Relaxed structures: Ti2TaAl

In Ti2TaAl, every Ti atom was replaced by Co, Ni or Nb. Each began in the structure of Ti2TaAl, and the atoms and the lattice relaxed within its symmetry.

Ti2TaAl (P4/mmm), relaxed in rSCAN (VASP):
{"group": "P4/mmm", "cell": {"a": 3.29, "c": 6.234}, "sites": [["Al", "1d", 0.5, 0.5, 0.5], ["Ta", "1c", 0.5, 0.5, 0], ["Ti", "2g", 0, 0, 0.2459]]}

Co2TaAl (P4/mmm), relaxed in r2SCAN (VASP):
{"group": "P4/mmm", "cell": {"a": 2.783, "c": 6.491}, "sites": [["Al", "1d", 0.5, 0.5, 0.5], ["Co", "2g", 0, 0, 0.2746], ["Ta", "1c", 0.5, 0.5, 0]]}

Co2TaAl (P4/mmm), relaxed in rSCAN (VASP):
{"group": "P4/mmm", "cell": {"a": 2.78, "c": 6.489}, "sites": [["Al", "1d", 0.5, 0.5, 0.5], ["Co", "2g", 0, 0, 0.2746], ["Ta", "1c", 0.5, 0.5, 0]]}

Co2TaAl (P4/mmm), relaxed in mBEEF (VASP):
{"group": "P4/mmm", "cell": {"a": 2.755, "c": 6.484}, "sites": [["Al", "1d", 0.5, 0.5, 0.5], ["Co", "2g", 0, 0, 0.2741], ["Ta", "1c", 0.5, 0.5, 0]]}

Ni2TaAl (P4/mmm), relaxed in PBEsol (VASP):
{"group": "P4/mmm", "cell": {"a": 2.787, "c": 6.566}, "sites": [["Al", "1d", 0.5, 0.5, 0.5], ["Ni", "2g", 0, 0, 0.2774], ["Ta", "1c", 0.5, 0.5, 0]]}

Ni2TaAl (P4/mmm), relaxed in rSCAN (VASP):
{"group": "P4/mmm", "cell": {"a": 2.793, "c": 6.573}, "sites": [["Al", "1d", 0.5, 0.5, 0.5], ["Ni", "2g", 0, 0, 0.2792], ["Ta", "1c", 0.5, 0.5, 0]]}

Ni2TaAl (P4/mmm), relaxed in mBEEF (VASP):
{"group": "P4/mmm", "cell": {"a": 2.774, "c": 6.555}, "sites": [["Al", "1d", 0.5, 0.5, 0.5], ["Ni", "2g", 0, 0, 0.2772], ["Ta", "1c", 0.5, 0.5, 0]]}

Nb2TaAl (P4/mmm), relaxed in PBEsol (VASP):
{"group": "P4/mmm", "cell": {"a": 3.369, "c": 6.005}, "sites": [["Al", "1d", 0.5, 0.5, 0.5], ["Nb", "2g", 0, 0, 0.2551], ["Ta", "1c", 0.5, 0.5, 0]]}

Nb2TaAl (P4/mmm), relaxed in rSCAN (VASP):
{"group": "P4/mmm", "cell": {"a": 3.395, "c": 6.027}, "sites": [["Al", "1d", 0.5, 0.5, 0.5], ["Nb", "2g", 0, 0, 0.2566], ["Ta", "1c", 0.5, 0.5, 0]]}

Nb2TaAl (P4/mmm), relaxed in mBEEF (VASP):
{"group": "P4/mmm", "cell": {"a": 3.366, "c": 5.988}, "sites": [["Al", "1d", 0.5, 0.5, 0.5], ["Nb", "2g", 0, 0, 0.2532], ["Ta", "1c", 0.5, 0.5, 0]]}

Co2TaAl (P4/mmm), held on the lattice of Ti2TaAl, spin-polarized, relaxed in r2SCAN (VASP):
{"group": "P4/mmm", "cell": {"a": 3.293, "c": 6.24}, "sites": [["Al", "1d", 0.5, 0.5, 0.5], ["Co", "2g", 0, 0, 0.2323], ["Ta", "1c", 0.5, 0.5, 0]]}

Co2TaAl (P4/mmm), held on the lattice of Ti2TaAl, spin-polarized, relaxed in PBEsol (VASP):
{"group": "P4/mmm", "cell": {"a": 3.268, "c": 6.167}, "sites": [["Al", "1d", 0.5, 0.5, 0.5], ["Co", "2g", 0, 0, 0.2263], ["Ta", "1c", 0.5, 0.5, 0]]}

Co2TaAl (P4/mmm), held on the lattice of Ti2TaAl, spin-polarized, relaxed in rSCAN (VASP):
{"group": "P4/mmm", "cell": {"a": 3.29, "c": 6.234}, "sites": [["Al", "1d", 0.5, 0.5, 0.5], ["Co", "2g", 0, 0, 0.2309], ["Ta", "1c", 0.5, 0.5, 0]]}

Co2TaAl (P4/mmm), held on the lattice of Ti2TaAl, spin-polarized, relaxed in mBEEF (VASP):
{"group": "P4/mmm", "cell": {"a": 3.265, "c": 6.194}, "sites": [["Al", "1d", 0.5, 0.5, 0.5], ["Co", "2g", 0, 0, 0.2338], ["Ta", "1c", 0.5, 0.5, 0]]}
